Relaxed structures: MnCuGa

In MnCuGa, every Cu atom was replaced by Ni, Ag or Au. Each began in the structure of MnCuGa, and the atoms and the lattice relaxed within its symmetry.

MnNiGa (P63/mmc), spin-polarized, relaxed in r2SCAN:
{"group": "P6_3/mmc", "cell": {"a": 4.101, "c": 5.34}, "sites": [["Ga", "2d", "1/3", "2/3", 0.75], ["Mn", "2a", 0, 0, 0], ["Ni", "2c", "1/3", "2/3", 0.25]]}

MnNiGa (P63/mmc), spin-polarized, relaxed in HSE06 (doubtful):
{"group": "P6_3/mmc", "cell": {"a": 4.16, "c": 5.4}, "sites": [["Ga", "2d", "1/3", "2/3", 0.75], ["Mn", "2a", 0, 0, 0], ["Ni", "2c", "1/3", "2/3", 0.25]]}

MnAgGa (P63/mmc), spin-polarized, relaxed in r2SCAN:
{"group": "P6_3/mmc", "cell": {"a": 4.439, "c": 5.657}, "sites": [["Ag", "2c", "1/3", "2/3", 0.25], ["Ga", "2d", "1/3", "2/3", 0.75], ["Mn", "2a", 0, 0, 0]]}

MnAgGa (P63/mmc), spin-polarized, relaxed in HSE06 (doubtful):
{"group": "P6_3/mmc", "cell": {"a": 4.484, "c": 5.89}, "sites": [["Ag", "2c", "1/3", "2/3", 0.25], ["Ga", "2d", "1/3", "2/3", 0.75], ["Mn", "2a", 0, 0, 0]]}

MnAuGa (P63/mmc), spin-polarized, relaxed in r2SCAN:
{"group": "P6_3/mmc", "cell": {"a": 4.388, "c": 5.895}, "sites": [["Au", "2c", "1/3", "2/3", 0.25], ["Ga", "2d", "1/3", "2/3", 0.75], ["Mn", "2a", 0, 0, 0]]}

MnAuGa (P63/mmc), spin-polarized, relaxed in HSE06 (doubtful):
{"group": "P6_3/mmc", "cell": {"a": 4.425, "c": 6.01}, "sites": [["Au", "2c", "1/3", "2/3", 0.25], ["Ga", "2d", "1/3", "2/3", 0.75], ["Mn", "2a", 0, 0, 0]]}

MnAgGa (P63/mmc), held on the lattice of MnCuGa, spin-polarized, relaxed in PBEsol:
{"group": "P6_3/mmc", "cell": {"a": 4.086, "c": 5.251}, "sites": [["Ag", "2c", "1/3", "2/3", 0.25], ["Ga", "2d", "1/3", "2/3", 0.75], ["Mn", "2a", 0, 0, 0]]}

MnAgGa (P63/mmc), held on the lattice of MnCuGa, spin-polarized, relaxed in r2SCAN (doubtful):
{"group": "P6_3/mmc", "cell": {"a": 4.162, "c": 5.429}, "sites": [["Ag", "2c", "1/3", "2/3", 0.25], ["Ga", "2d", "1/3", "2/3", 0.75], ["Mn", "2a", 0, 0, 0]]}

MnAgGa (P63/mmc), held on the lattice of MnCuGa, spin-polarized, relaxed in HSE06 (doubtful):
{"group": "P6_3/mmc", "cell": {"a": 4.235, "c": 5.652}, "sites": [["Ag", "2c", "1/3", "2/3", 0.25], ["Ga", "2d", "1/3", "2/3", 0.75], ["Mn", "2a", 0, 0, 0]]}
